Monoclinic TaNb from first principles

The starting structure is that of Nb (Im-3m), with 1/2 of the Nb replaced by Ta in one ordered arrangement.

Method
The geometry is from PBEsol (VASP, 450 eV cutoff) under symmetry constraints. Values from the machine-learned potential PET-OMAD-S follow a separate relaxation.

Computing times, on virtual CPUs of a shared server
Method | k-points | One run
PBEsol (VASP) | 12×8×7 | 2.2 min on 1 CPU
PET-OMAD-S | n/a | under 1 s on 1 CPU
One run is the wall time to compute the 4-atom cell from scratch, at fixed geometry with those k-points, plus any analysis of its bands, orbitals and charges, which differs between methods.

The density of states is a broadened average over interpolated bands, and can be 20% or more from the value at the Fermi level itself. The k-mesh alone can make changes of about 3% in the density of states, so its trend here is hardly resolved.

Structure
The crystal is monoclinic (P21/m). Its primitive cell in POSCAR format:
TaNb
1.0
2.8353 0 -0.0029
0 4.6179 0
-0.9507 0 5.3671
Nb Ta
2 2
Direct
0.6151 0.75 0.8755
0.3849 0.25 0.1245
0.1373 0.75 0.3757
0.8627 0.25 0.6243

Properties
Property | PBEsol | PET-OMAD-S
Formation energy (eV/atom) | −0.005 | −0.001
Volume per atom (Å³) | 17.56 | 17.62
Bulk modulus (GPa) | 197 | 161
Density of states at E_F (states/eV per atom) | 1.34 | n/a
Shear modulus (GPa) | 55 | 23
Debye temperature from elasticity (K) | 266 | 173
Highest phonon at Γ (cm⁻¹) | 200 | 184

It has no band gap in PBEsol, and the states at the Fermi level are mainly Ta d and Nb d.

Experiment
The measured Debye temperature is 239 K from the heat capacity (Bijoy et al., 2026; one of 2 reports; on samples of about this composition whose sites are disordered), while PBEsol gives 266 K. The Debye temperature follows from the speeds of sound in a polycrystal at 0 K. In tests on known crystals, the value measured from the low-temperature heat capacity was mostly within 10% of DFT's, but in a few cases 40% lower.

Stability
At 0 K, PBEsol finds no imaginary vibration at the zone centre.